Relaxed structures: In2Te

In In2Te, a fraction x of the In atoms was replaced by Tl. Every composition used one cell of 12 atoms with 8 of these sites, and the atoms and the lattice relaxed.

In2Te (Cmcm), relaxed in PBEsol (VASP):
{"group": "Cmcm", "cell": {"a": 4.305, "b": 7.487, "c": 11.255}, "sites": [["In", "8f", 0, 0.3339, 0.5843], ["Te", "4c", 0, 0.0009, 0.75]]}

TlInTe (Cmc21), relaxed in PBEsol (VASP):
{"group": "Cmc2_1", "cell": {"a": 4.408, "b": 7.644, "c": 11.542}, "sites": [["In", "4a", 0, 0.166, 0.0943], ["Te", "4a", 0, 0.499, 0.2391], ["Tl", "4a", 0, 0.1661, 0.4166]]}

Tl2Te (Cmcm), relaxed in PBEsol (VASP):
{"group": "Cmcm", "cell": {"a": 4.52, "b": 7.799, "c": 11.755}, "sites": [["Te", "4c", 0, 0.0012, 0.25], ["Tl", "8f", 0, 0.3328, 0.594]]}
